Relaxed structures: Li2RhGa

Films of Li2RhGa with (110) faces were cut to different thicknesses. Each has the bulk's composition, and bare surfaces. The in-plane lattice was held at the bulk's, and all atoms relaxed.

The (110) surface of Li2RhGa (F-43m), 4.2 Å film, relaxed in PBEsol (GPAW):
8
Lattice="5.945 0 0 0 4.2038 0 0 0 15.0911" pbc="T T F"
Li 1.706 0 6.01
Li 5.803 2.102 6.311
Ga 4.241 0 6.565
Rh 3.111 2.102 6.983
Rh 0.139 0 8.108
Ga 1.269 2.102 8.526
Li 2.831 0 8.78
Li 4.679 2.102 9.081

The (110) surface of Li2RhGa (F-43m), 6.3 Å film, relaxed in PBEsol (GPAW):
12
Lattice="5.945 0 0 0 4.2038 0 0 0 17.1822" pbc="T T F"
Li 1.673 0 5.965
Li 5.905 2.102 6.431
Ga 4.335 0 6.654
Rh 3.016 2.102 6.698
Rh 0.053 0 8.591
Li 2.77 0 8.591
Ga 1.446 2.102 8.591
Li 4.517 2.102 8.591
Ga 4.335 0 10.528
Rh 3.016 2.102 10.484
Li 5.905 2.102 10.751
Li 1.673 0 11.217

The (110) surface of Li2RhGa (F-43m), 8.4 Å film, relaxed in PBEsol (GPAW):
16
Lattice="5.945 0 0 0 4.2038 0 0 0 19.2734" pbc="T T F"
Li 1.648 0 5.921
Ga 4.309 0 6.548
Li 5.92 2.102 6.504
Rh 2.976 2.102 6.724
Rh 0.069 0 8.418
Li 2.893 0 8.581
Ga 1.509 2.102 8.71
Li 4.456 2.102 8.66
Li 1.484 0 10.614
Ga 4.482 0 10.563
Li 5.865 2.102 10.693
Rh 3.042 2.102 10.855
Rh 0.003 0 12.55
Ga 1.336 2.102 12.726
Li 2.948 0 12.77
Li 4.621 2.102 13.352
